Hg2Fe2Nb2O9 (P-3c1)

The starting structure is that of Mn2Zn2Nb2O9 (P3c1), with Zn replaced by Fe, and Mn replaced by Hg.

VASP relaxed the atoms and the lattice in PBE+U, with PBE PAW potentials (O, Fe_pv, Nb_pv, Hg), a 520 eV cutoff, Gaussian smearing of 0.05 eV, U = 5.3 eV on Fe d and 5×5×2 k-points along the computed cell's own vectors. r2SCAN was run once at that geometry, with no U, from the same starting spins. The spins are collinear and spin–orbit coupling is left out, so no moment has an orbital part. An atom's moment is the part within a sphere round it, so the atoms' moments needn't add up to the cell's. In a test, such moments on V to Ni lay typically 0.2 to 0.4 μB from measured ordered moments. In a test, a search of spin orders like the one below ended with antiparallel spins for three in four known antiferromagnets, and with parallel ones for seven in eight ferromagnets.

Computing times, on virtual CPUs of a shared server
Method | k-points | Work | Runs | Total CPU time
PBE+U (VASP) | 5×5×2 | 1 cell of 30 atoms, relaxed | 14 | 22 h
r2SCAN (VASP) | 5×5×2 | 1 cell of 30 atoms, fixed geometry | 1 | 2.4 h
A total includes any relaxation, mostly from another method's geometry, and further runs for band edges, spin states, other properties or references, whose cells and meshes can differ.

A machine-learned potential finds that the relaxed structure, once disturbed, distorts and gains about 75 meV per atom or more. The atoms moved far, or the cell changed much in shape, as it relaxed. So its bonds may not be those of the starting structure. The PBE+U formation energy is against the pure elements, each relaxed by the same method but with no U on Fe. It includes the fitted corrections of Wang et al. (2021) that the Materials Project uses: −0.687 eV for each O and −2.256 eV for each Fe. In a test on known compounds, such values lay typically 0.05 eV per atom from measured enthalpies, and over 0.18 in one case of ten. It doesn't show whether the crystal is stable against other compounds.

Property | Method and value
Net spin moment of the 30-atom cell | PBE+U gives 0.00 μB, r2SCAN gives 0.03 μB
Formation energy | PBE+U gives −1.964 eV/atom
Volume | PBE+U gives 14.11 Å³ per atom

In PBE+U the state given has antiparallel spins that cancel, and a gap at the computed k-points. Its spins started with sizes of 5 μB on Fe. The crystal was first relaxed from a start with parallel spins, and two other patterns of signs were then tried at that geometry. The lower lay 54 meV per atom of Fe below the first state, so it was relaxed in its turn and is the one given. The first had parallel spins, with a net moment of 20.00 μB for this cell. An order that wasn't tried may lie lower. The relaxation kept the symmetry of the atoms and their starting spins. Any distortions of under 0.02 Å were then averaged out. The crystal started in the space group P3c1 and ended in P-3c1. That change may belong to this one state at 0 K, and need not be seen in a sample.

The crystal is trigonal (P-3c1). Its 30-atom cell in extended XYZ format, in Å:
30
Lattice="5.2617 0 0 -2.6309 4.5568 0 0 0 17.6607" pbc="T T T"
O 1.952 2.966 11.01
O -1.825 3.161 13.299
O 0.914 4.349 6.757
O 0.679 1.591 6.757
O 4.223 1.383 11.01
O 1.825 3.161 4.468
O -0.679 1.591 15.588
O 1.717 0.208 11.01
O 1.038 1.383 2.179
O -1.592 3.174 6.757
O 1.592 3.174 15.588
O 3.545 0.208 2.179
O 3.65 0 13.299
O 0.806 1.396 13.299
O 1.612 0 4.468
O 3.309 2.966 2.179
O -0.806 1.396 4.468
O -0.914 4.349 15.588
Fe 2.631 1.519 12.293
Fe 0 3.038 5.474
Fe 0 3.038 14.304
Fe 2.631 1.519 3.463
Nb 0 0 11.745
Nb 0 0 2.915
Nb 0 0 14.852
Nb 0 0 6.022
Hg 0 3.038 0.593
Hg 0 3.038 9.424
Hg 2.631 1.519 17.174
Hg 2.631 1.519 8.344

Spin moments in μB, in the same order of atoms:
PBE+U: 0.07 0.00 0.07 0.07 0.07 0.00 −0.07 0.07 −0.07 0.07 −0.07 −0.07 0.00 0.00 0.00 −0.07 0.00 −0.07 4.28 4.28 −4.28 −4.28 0.01 −0.01 −0.01 0.01 −0.02 0.02 −0.02 0.02
r2SCAN: −0.09 0.00 −0.09 −0.09 −0.09 0.00 0.09 −0.09 0.09 −0.09 0.09 0.09 0.00 0.00 0.00 0.09 0.00 0.09 −4.08 −4.08 4.08 4.08 0.00 0.00 0.00 0.00 0.02 −0.02 0.02 −0.02